Crystal record: ZrTa2Nb3N6 (Cm)

The starting structure is that of NbN (P6_3/mmc), with 1/3 of the Nb replaced by Ta and 1/6 of the Nb replaced by Zr in one ordered arrangement.

The DFT code relaxed the cell in PBEsol, with the DFT code's soft PAW datasets, plane waves to 420 eV, Gaussian smearing of 0.1 eV. A copy was also relaxed with the machine-learned potential PET-MAD-S 1.6.

Computing times, on virtual CPUs of a shared Intel Xeon (Granite Rapids) server
Method | k-points | One run
PBEsol | 11×11×5 | 4.6 min on 1 CPU
PET-MAD-S 1.6 | n/a | under 1 s on 1 CPU
One run is the wall time to compute the 12-atom cell from scratch, at fixed geometry with those k-points, plus any analysis of its bands, orbitals and charges, which differs between methods.

The density of states is a broadened average over interpolated bands, and can be 20% or more from the value at the Fermi level itself. The k-mesh alone can make changes of about 3% in the density of states, so its trend here is hardly resolved.

data_ZrTa2Nb3N6
_symmetry_space_group_name_H-M 'Cm'
_symmetry_Int_Tables_number 8
_cell_length_a 12.173
_cell_length_b 2.985
_cell_length_c 7.557
_cell_angle_alpha 90
_cell_angle_beta 111.66
_cell_angle_gamma 90
loop_
_atom_site_label
_atom_site_fract_x
_atom_site_fract_y
_atom_site_fract_z
N1 0.8332 0 0.1674
N2 0.0022 0 0.0032
N3 0.1684 0 0.8401
N4 0.3374 0 0.6708
N5 0.4941 0 0.4963
N6 0.6646 0 0.3221
Zr1 0.1388 0 0.5284
Nb1 0.8078 0 0.8635
Nb2 0.5286 0 0.8051
Nb3 0.86 0 0.4741
Ta1 0.1945 0 0.1373
Ta2 0.4703 0 0.1916

Method | Formation energy (eV/atom) | Volume per atom (Å³) | Bulk modulus (GPa) | Density of states within 0.4 eV of E_F (states/eV per atom)
PBEsol | −1.387 | 10.63 | n/a | 0.27
PET-MAD-S 1.6 | −1.429 | 10.86 | 243 | n/a

It has no band gap in PBEsol, and the states at the Fermi level are mainly Nb d and Ta d.

At 0 K, PET-MAD-S 1.6 finds no imaginary vibration in a supercell of 24 atoms.